Crystal record: Mn3Ag4ZnO8 (C2/m)

The starting structure is that of Li4MgNi3O8 (C2/m), with Ni replaced by Mn, Mg replaced by Zn, and Li replaced by Ag.

Method
VASP relaxed the atoms and the lattice in PBE+U, with PBE PAW potentials (O, Mn_pv, Zn, Ag), a 520 eV cutoff, Gaussian smearing of 0.05 eV, U = 3.9 eV on Mn d and 5×5×4 k-points along the computed cell's own vectors. r2SCAN was run once at that geometry, with no U, from the same starting spins. The spins are collinear and spin–orbit coupling is left out, so no moment has an orbital part. An atom's moment is the part within a sphere round it, so the atoms' moments needn't add up to the cell's. In a test, such moments on V to Ni lay typically 0.2 to 0.4 μB from measured ordered moments. In a test, a search of spin orders like the one below ended with antiparallel spins for three in four known antiferromagnets, and with parallel ones for seven in eight ferromagnets.

Computing times, on virtual CPUs of a shared Intel Xeon server
Method | k-points | Work | Runs | Total CPU time
PBE+U (VASP) | 5×5×4 | 1 cell of 16 atoms, relaxed | 5 | 1.7 h
r2SCAN (VASP) | 5×5×4 | 1 cell of 16 atoms, fixed geometry | 1 | 36 min
A total includes any relaxation, mostly from another method's geometry, and further runs for band edges, spin states, other properties or references, whose cells and meshes can differ.

A machine-learned potential finds that the relaxed structure, once disturbed, distorts and gains about 102 meV per atom or more. The atoms moved far, or the cell changed much in shape, as it relaxed. So its bonds may not be those of the starting structure. In a metal, r2SCAN tends to overstate moments. The PBE+U formation energy is against the pure elements, each relaxed by the same method but with no U on Mn. It includes the fitted corrections of Wang et al. (2021) that the Materials Project uses: −0.687 eV for each O and −1.668 eV for each Mn. In a test on known compounds, such values lay typically 0.05 eV per atom from measured enthalpies, and over 0.18 in one case of ten. It doesn't show whether the crystal is stable against other compounds.

Structure
The crystal is monoclinic, C2/m (No. 12), with a = 10.677 Å, b = 6.115 Å, c = 6.488 Å, β = 114.3°. These and the sites are of the conventional cell, and the computed one has 16 atoms.

Element | Site | Position | Spin moment in PBE+U (μB) | Spin moment in r2SCAN (μB)
O | 4i | 0.1947, 0, 0.7095 | −0.02 | 0.05
O | 4i | 0.2832, 0, 0.3422 | −0.07 | −0.02
O | 8j | 0.0474, 0.2316, 0.3297 | −0.10 | −0.04
Mn | 2c | 0, 0, 1/2 | 3.42 | 3.13
Mn | 4f | 1/4, 1/4, 1/2 | 3.92 | 3.74
Zn | 2d | 0, 1/2, 1/2 | 0.02 | 0.03
Ag | 2a | 0, 0, 0 | 0.00 | 0.02
Ag | 2b | 0, 1/2, 0 | 0.00 | 0.01
Ag | 4e | 1/4, 1/4, 0 | −0.01 | 0.01

Results
Net spin moment of the 16-atom cell: PBE+U gives 11.00 μB, r2SCAN gives 10.99 μB
Formation energy: PBE+U gives −1.260 eV/atom
Volume: PBE+U gives 12.06 Å³ per atom

In PBE+U the state given has parallel spins, and no gap or one of under 0.1 eV. Its spins started with sizes of 5 μB on Mn. The crystal was first relaxed from a start with parallel spins, and two other patterns of signs were then tried at that geometry. The first state is the one given. The nearest other had antiparallel spins that don't cancel, with a net moment of 3.09 μB for this cell, and lay 38 meV per atom of Mn above it. An order that wasn't tried may lie lower. The relaxation kept the symmetry of the atoms and their starting spins. Any distortions of under 0.02 Å were then averaged out.